Monoclinic Sb2Cl3Br3 from first principles

Sb2Cl3Br3 was modelled from Ru2Cl3Br3 (Pm; itself made from RuCl3 by substitution) by replacing Ru by Sb.

The geometry is from PBE+D3(BJ) (our DFT code, 420 eV cutoff) under symmetry constraints. Single-point runs followed with the hybrid HSE03 (our DFT code) and r2SCAN (our DFT code).

Computing times, on virtual CPUs of a shared Intel Xeon (Granite Rapids) server
Method | k-points | One run
PBE+D3(BJ) (our DFT code) | 6×6×3 | 2.9 min on 4 CPUs
r2SCAN (our DFT code) | 6×6×3 | 3.9 min on 2 CPUs
HSE03 (our DFT code) | 3×3×2 | 3.9 min on 6 CPUs
One run is the wall time to compute the 16-atom cell from scratch, at fixed geometry with those k-points, plus any analysis of its bands, orbitals and charges, which differs between methods.

A machine-learned potential finds that this structure, once disturbed, distorts and gains at least 38 meV per atom. The formation energy's elemental references include the Br2 molecule. In r2SCAN, the valence edge lies off the points of symmetry and was only roughly located, which at times puts the hole mass 10% or more off.

The crystal is monoclinic (Pm). Its primitive cell in extended XYZ format, in Å:
16
Lattice="0 -6.5901 -0.0078 -7.0673 0 0 0 0.1954 -11.3792" pbc="T T T"
Cl -3.534 -2.818 -5.674
Cl 0 -0.435 -9.582
Cl 0 -3.83 -3.94
Cl 0 -0.594 -1.771
Cl 0 -0.297 -5.719
Cl -3.534 -5.868 -7.462
Br 0 -3.713 -7.609
Br -3.534 -5.804 -11.334
Br -3.534 -2.515 -9.458
Br -3.534 -6.004 -3.811
Br 0 -3.839 -0.057
Br -3.534 -2.69 -1.909
Sb -1.756 -1.424 -11.372
Sb -5.303 -4.854 -5.703
Sb -5.311 -1.424 -11.372
Sb -1.764 -4.854 -5.703

Band gap (eV): PBE+D3(BJ) gives 2.90, HSE03 gives 3.48, r2SCAN gives 3.15
Formation energy (eV/atom): PBE+D3(BJ) gives −0.845
Volume per atom (Å³): PBE+D3(BJ) gives 33.12
Harmonic-mean hole mass (m_e): r2SCAN gives 2.03

In PBE+D3(BJ) the gap is nearly direct; the valence edge is mainly Br p and Cl p; the conduction edge is mainly Sb p. Local-orbital LDA in the program SIESTA disagrees on the volume per atom, giving 29.69 Å³.